Computed properties of ZrCoGa2 (Cmcm)

The starting structure is a calculated one from the Alexandria database (agm002206095).

How was it computed?
Our DFT code relaxed the cell in r2SCAN, with our DFT code's soft PAW datasets, plane waves to 500 eV, Gaussian smearing of 0.1 eV. A copy was also relaxed with the hybrid HSE06 (our DFT code) and PBEsol (our DFT code).

Computing times, on virtual CPUs of a shared AMD EPYC server
Method | k-points | One run
r2SCAN (our DFT code) | 10×10×6 | 1.7 min on 1 CPU
PBEsol (our DFT code) | 10×10×6 | 67 s on 1 CPU
r2SCAN (our DFT code, second run) | 10×10×6 | 53 s on 1 CPU
HSE06 (our DFT code) | 8×8×5 | 70 s on 6 CPUs
PBEsol+DMFT (w2dynamics) | 10×10×6 | not given
One run is the wall time to compute the 8-atom cell from scratch, at fixed geometry with those k-points, plus any analysis of its bands, orbitals and charges, which differs between methods. DMFT's k-points and times are for primitive cells, which can have fewer atoms, and one run covers its bands and all the iterations of its loop.

The properties listed below are for a state with no moment on Co. HSE06 tends to make a metal's bands too wide and its moments too large, so a GGA is often nearer to measurement. The density of states is a broadened average over interpolated bands, and can be 20% or more from the value at the Fermi level itself.

What does the calculation predict?
Formation energy (eV/atom): r2SCAN gives −0.527, HSE06 gives −0.444, PBEsol gives −0.594
Volume per atom (Å³): r2SCAN gives 15.18, HSE06 gives 15.15, PBEsol gives 14.93
Bulk modulus (GPa): r2SCAN gives 149, HSE06 gives 151, PBEsol gives 152
Density of states at E_F (states/eV per atom): r2SCAN gives 0.47, HSE06 gives 0.36, PBEsol gives 0.51

It has no band gap in r2SCAN, and the states at the Fermi level are mainly Co d and Zr d. It has none in HSE06 either. VdW-DF2 in the program VASP disagrees on the volume per atom, giving 16.61 Å³. Dynamical mean-field theory (PBEsol+DMFT in w2dynamics; U = 7.3 eV and J = 0.88 eV on Co d) describes the paramagnet at 600 K. Such results depend on U and J. The paramagnet is a Fermi liquid. It has a mass enhancement of 1.2 and no large unscreened d moment.

What is known of its stability?
At 0 K, PBEsol finds no imaginary vibration at the zone centre.

Where are the atoms?
The crystal is orthorhombic (Cmcm). Its primitive cell in extended XYZ format, in Å:
8
Lattice="2.0094 -4.7427 0 2.0094 4.7427 0 0 0 6.3733" pbc="T T T"
Co 2.009 2.795 1.593
Co 2.009 -2.795 4.78
Ga 2.009 -1.309 0.324
Ga 2.009 1.309 6.049
Ga 2.009 1.309 3.511
Ga 2.009 -1.309 2.863
Zr 2.009 -4.029 1.593
Zr 2.009 4.029 4.78